Monoclinic LuTaO4 from first principles

The starting structure is that of AlNbO4 (C2/m), with Nb replaced by Ta and Al replaced by Lu.

r2SCAN: meta-GGA DFT (VASP), gave the structure
HSEsol: hybrid DFT (VASP), at the r2SCAN geometry
PBE: plane-wave DFT (VASP), relaxed for itself
SevenNet-0: machine-learned potential, relaxed for itself

Computing times, on virtual CPUs of a shared server
Method | k-points | One run
r2SCAN (VASP) | 7×7×4 | not given
r2SCAN (GPAW) | 7×7×4 | 37 min on 8 CPUs
PBE (VASP) | 7×7×4 | not given
rSCAN (VASP) | 7×7×4 | not given
HSEsol (VASP) | 4×4×2 | not given
SevenNet-0 | n/a | under 1 s on 1 CPU
One run is the wall time to compute the 12-atom cell from scratch, at fixed geometry with those k-points, plus any analysis of its bands, orbitals and charges, which differs between methods.

The crystal is monoclinic, C2/m (No. 12), with a = 13.339 Å, b = 3.957 Å, c = 7.052 Å, β = 106.8°. Its sites are O 4i (0.6240, 0, 0.190), 4i (0.2428, 0, 0.143), 4i (0.1329, 0, 0.476), 4i (0.0504, 0, 0.871); Lu 4i (0.1944, 0, 0.788); Ta 4i (0.0995, 0, 0.205). Lu has 6 O at 2.11 to 2.40 Å; Ta has 6 O at 1.83 to 2.26 Å.

At 0 K, SevenNet-0 finds no imaginary vibration in a supercell of 48 atoms.

Property | r2SCAN | HSEsol | PBE | SevenNet-0
Band gap (eV) | 4.27 | 5.29 | 3.76 | n/a
Formation energy (eV/atom) | −3.481 | n/a | −3.195 | −3.301
Volume per atom (Å³) | 14.85 | n/a | 15.16 | 14.95
Bulk modulus (GPa) | n/a | n/a | n/a | 151
Harmonic-mean electron mass (m_e) | 1.057 | n/a | 1.064 | n/a

In r2SCAN the gap is indirect; the valence edge is mainly O p; the conduction edge is mainly Ta d.

A sample of this composition has been made, with a cell that fits P2/c (Dias et al., 2016).